Relaxed structures: Ti2MoN3

In Ti2MoN3, every Mo atom was replaced by Cr or W. Each began in the structure of Ti2MoN3, and the atoms and the lattice relaxed within its symmetry.

Ti2MoN3 (P-3m1), unstable to distortion according to a learned potential, relaxed in PBEsol (Quantum ESPRESSO):
{"group": "P-3m1", "cell": {"a": 2.955, "c": 7.493}, "sites": [["Mo", "1a", 0, 0, 0], ["N", "1b", 0, 0, 0.5], ["N", "2d", "1/3", "2/3", 0.8232], ["Ti", "2d", "1/3", "2/3", 0.3398]]}

Ti2CrN3 (P-3m1), spin-polarized, relaxed in PBEsol (Quantum ESPRESSO):
{"group": "P-3m1", "cell": {"a": 2.97, "c": 7.054}, "sites": [["Cr", "1a", 0, 0, 0], ["N", "1b", 0, 0, 0.5], ["N", "2d", "1/3", "2/3", 0.8426], ["Ti", "2d", "1/3", "2/3", 0.3267]]}

Ti2WN3 (P-3m1), unstable to distortion according to a learned potential, relaxed in PBEsol (Quantum ESPRESSO):
{"group": "P-3m1", "cell": {"a": 2.95, "c": 7.564}, "sites": [["N", "1b", 0, 0, 0.5], ["N", "2d", "1/3", "2/3", 0.8238], ["Ti", "2d", "1/3", "2/3", 0.3431], ["W", "1a", 0, 0, 0]]}

Ti2CrN3 (P-3m1), held on the lattice of Ti2MoN3, spin-polarized, relaxed in PBEsol (Quantum ESPRESSO):
{"group": "P-3m1", "cell": {"a": 2.955, "c": 7.493}, "sites": [["Cr", "1a", 0, 0, 0], ["N", "1b", 0, 0, 0.5], ["N", "2d", "1/3", "2/3", 0.8405], ["Ti", "2d", "1/3", "2/3", 0.331]]}
